Relaxed structures: Au2CuSn3

Biaxial strain was applied to Au2CuSn3 in the (001) plane. Positive strain is tensile. Indices refer to the conventional cell of the ordered crystal (Cmc21). On the hexagonal axes of the simpler crystal in which Cu and Au aren't told apart, (001) is of the type {0001}. The atoms and the rest of the lattice relaxed, so that the only stress is the imposed one.

Au2CuSn3 (Cmc21), -1% biaxial strain in the (001) plane, relaxed in PBE (VASP):
{"group": "Cmc2_1", "cell": {"a": 4.291, "b": 22.457, "c": 5.49}, "sites": [["Au", "4a", 0, 0.167, 0.5028], ["Au", "4a", 0, 0.4943, 0.9977], ["Cu", "4a", 0, 0.1696, 0.0013], ["Sn", "4a", 0, 0.0599, 0.2313], ["Sn", "4a", 0, 0.2784, 0.7427], ["Sn", "4a", 0, 0.3852, 0.2742]]}

Au2CuSn3 (Cmc21), +1% biaxial strain in the (001) plane, relaxed in PBE (VASP):
{"group": "Cmc2_1", "cell": {"a": 4.378, "b": 22.911, "c": 5.418}, "sites": [["Au", "4a", 0, 0.1673, 0.9978], ["Au", "4a", 0, 0.4937, 0.501], ["Cu", "4a", 0, 0.1692, 0.4988], ["Sn", "4a", 0, 0.0598, 0.2677], ["Sn", "4a", 0, 0.2784, 0.7572], ["Sn", "4a", 0, 0.385, 0.2276]]}

Au2CuSn3 (Cmc21), +2% biaxial strain in the (001) plane, relaxed in PBE (VASP):
{"group": "Cmc2_1", "cell": {"a": 4.421, "b": 23.137, "c": 5.386}, "sites": [["Au", "4a", 0, 0.1674, 0.998], ["Au", "4a", 0, 0.4929, 0.5003], ["Cu", "4a", 0, 0.1691, 0.4987], ["Sn", "4a", 0, 0.0598, 0.2679], ["Sn", "4a", 0, 0.2784, 0.7567], ["Sn", "4a", 0, 0.3848, 0.2283]]}

Au2CuSn3 (Cmc21), +2% biaxial strain in the (001) plane, other dimensions held, relaxed in PBE (VASP):
{"group": "Cmc2_1", "cell": {"a": 4.421, "b": 23.137, "c": 5.452}, "sites": [["Au", "4a", 0, 0.1675, 0.998], ["Au", "4a", 0, 0.4942, 0.5007], ["Cu", "4a", 0, 0.1688, 0.4989], ["Sn", "4a", 0, 0.0597, 0.2655], ["Sn", "4a", 0, 0.2785, 0.7574], ["Sn", "4a", 0, 0.385, 0.2295]]}
